Relaxed structures: CuGaSSe

Films of CuGaSSe with (010) faces were cut to different thicknesses. Each has the bulk's composition, and bare surfaces. Indices refer to the conventional cell of the ordered crystal (Cc). On the tetragonal axes of the simpler crystal in which Cu and Ga aren't told apart, (010) is of the type {110}. The in-plane lattice was held at the bulk's, and all atoms relaxed.

CuGaSSe (Cc), relaxed in PBEsol (GPAW):
{"group": "Cc", "cell": {"a": 7.706, "b": 7.707, "c": 6.623, "beta": 125.23}, "sites": [["Cu", "4a", 0.3861, 0.1402, 0.5004], ["Ga", "4a", 0.3666, 0.38, 0.9998], ["S", "4a", 0.2447, 0.3735, 0.2496], ["Se", "4a", 0.2527, 0.1187, 0.7502]]}

The (010) surface of CuGaSSe (Cc), 3.8 Å film, relaxed in PBEsol (GPAW):
8
Lattice="6.6609 -0.0046 0 -2.1615 6.2601 0 0 0 15.0074" pbc="T T F"
S 3.152 1.523 6.228
Se 5.064 4.543 6.49
Ga 0.281 5.873 7.171
Cu 4.957 2.134 7.317
Cu 1.627 2.136 7.69
Ga 3.611 5.871 7.837
Se 1.734 4.545 8.517
S -0.178 1.525 8.779

The (010) surface of CuGaSSe (Cc), 7.7 Å film, relaxed in PBEsol (GPAW):
16
Lattice="6.6609 -0.0046 0 -2.1615 6.2601 0 0 0 18.8461" pbc="T T F"
S 2.901 1.61 6.22
Se -1.617 4.699 6.437
Cu 4.748 2.408 7.092
Ga 0.391 5.861 7.074
Cu 1.815 2.063 8.15
S -0.417 1.534 8.468
Se 1.755 4.527 8.549
Ga 4.011 5.453 8.481
Se 2.836 1.397 10.297
Ga 5.092 2.323 10.366
S -1.498 4.664 10.378
Cu 0.734 5.193 10.696
Ga 1.472 2.731 11.772
Cu 3.667 5.538 11.754
Se -0.537 1.569 12.409
S 1.82 4.74 12.626

The (010) surface of CuGaSSe (Cc), 11.5 Å film, relaxed in PBEsol (GPAW):
24
Lattice="6.6609 -0.0046 0 -2.1615 6.2601 0 0 0 22.6847" pbc="T T F"
S 2.899 1.633 6.219
Se 5.011 4.708 6.446
Cu 4.742 2.418 7.115
Ga 0.357 5.885 7.059
Cu 1.794 2.094 8.127
S -0.412 1.541 8.478
Se 1.716 4.54 8.504
Ga 3.963 5.458 8.482
Se 2.848 1.519 10.288
Ga 5.134 2.364 10.368
S -1.587 4.697 10.398
Cu 0.575 5.369 10.468
Cu 3.905 5.366 12.217
Ga 1.804 2.366 12.317
S 1.743 4.695 12.286
Se -0.483 1.522 12.397
S 2.919 1.539 14.207
Se 5.046 4.537 14.181
Ga 0.633 5.46 14.202
Cu 5.125 2.092 14.558
Cu 1.411 2.421 15.569
Ga 3.687 5.882 15.626
Se 1.681 4.71 16.239
S -0.431 1.636 16.465

The (010) surface of CuGaSSe (Cc), 15.4 Å film, relaxed in PBEsol (GPAW):
32
Lattice="6.6609 -0.0046 0 -2.1615 6.2601 0 0 0 26.5234" pbc="T T F"
S 2.882 1.641 6.215
Se 5.005 4.719 6.434
Cu 4.727 2.431 7.098
Ga 0.351 5.891 7.056
Cu 1.785 2.103 8.128
S -0.426 1.551 8.457
Se 1.712 4.549 8.506
Ga 3.957 5.47 8.471
Se 2.827 1.526 10.294
Ga 5.112 2.378 10.337
S -1.583 4.707 10.382
Cu 0.582 5.375 10.477
Cu 3.904 5.383 12.181
Ga 1.762 2.362 12.32
S 1.756 4.694 12.293
Se -0.52 1.524 12.355
S 2.837 1.564 14.231
Se -1.601 4.655 14.169
Ga 0.681 5.492 14.203
Cu 4.985 2.253 14.343
Cu 1.663 2.245 16.046
S -0.502 1.577 16.142
Se 1.746 4.656 16.23
Ga 4.031 5.508 16.186
Se 2.792 1.419 18.018
Ga 5.038 2.34 18.053
S -1.506 4.681 18.066
Cu 0.704 5.233 18.395
Cu 3.646 5.561 19.425
Ga 1.432 2.761 19.467
Se 6.086 1.589 20.089
S 1.801 4.771 20.308
